Crystal record: HfVCSi (Pmn21)

This crystal was derived from HfTiCSi (Pmn21; itself made from TiSi by substitution) by replacing Ti by V.

How was it computed?
Our DFT code relaxed the cell in PBEsol, with our DFT code's soft PAW datasets, plane waves to 420 eV, Gaussian smearing of 0.1 eV. A copy was also relaxed with the machine-learned potential PET-MAD-S 1.6.

Computing times, on virtual CPUs of a shared Intel Xeon server
Method | k-points | One run
PBEsol (our DFT code) | 13×6×8 | 3 min on 1 CPU
v2-sregTM (VASP) | 13×6×8 | not given
r2SCAN (VASP) | 13×6×8 | not given
HSE06 (our DFT code) | 11×5×7 | 2.1 min on 6 CPUs
HSE12s (our DFT code) | 11×5×7 | 2.3 min on 6 CPUs
PET-MAD-S 1.6 | n/a | under 1 s on 1 CPU
One run is the wall time to compute the 8-atom cell from scratch, at fixed geometry with those k-points, plus any analysis of its bands, orbitals and charges, which differs between methods.

The formation energy's elemental references include diamond-cubic C. The resistivity is only the part that phonons cause in a perfect, ordered crystal, by the Boltzmann equation with harmonic phonons and no thermal expansion. In tests, half of 74 compounds measured 1.1 to 2 times r2SCAN's value, or 1.2 to 2.1 times PBEsol's, in part from their defects. A quarter measured more, carbides often several times as much, and a few about a third less than was computed. Spin-orbit coupling is left out, and can matter with Hf: in tests with Ta, W, Re, Ir and Pt, leaving it out put the resistivity 4 to 36% low. With a mean free path under about 3 nm a real metal's resistivity begins to saturate. That is left out, and may be why PBEsol puts titanium's and vanadium's about 25% high. The mean over directions is the inverse of the mean conductivity, and is near a polycrystal's value.

Where are the atoms?
data_HfVCSi
_symmetry_space_group_name_H-M 'Pmn21'
_symmetry_Int_Tables_number 31
_cell_length_a 2.977
_cell_length_b 6.789
_cell_length_c 5.245
_cell_angle_alpha 90
_cell_angle_beta 90
_cell_angle_gamma 90
loop_
_atom_site_label
_atom_site_fract_x
_atom_site_fract_y
_atom_site_fract_z
C1 0 0.1494 0.7694
Si1 0 0.7197 0.6701
V1 0 0.0218 0.3922
Hf1 0 0.6287 0.1683

What does the calculation predict?
Method | Formation energy (eV/atom) | Volume per atom (Å³) | Resistivity from phonons at 300 K (mean over directions), in μΩ cm | Bulk modulus (GPa)
PBEsol | −0.457 | 13.25 | 90.6 | 146
PET-MAD-S 1.6 | −0.478 | 13.64 | n/a | 155

It has no band gap in PBEsol, and the states at the Fermi level are mainly V d and Hf d. It has none in HSE06 or HSE12s either.

What is known of its stability?
At 0 K, PBEsol finds no imaginary vibration in a supercell of 128 atoms.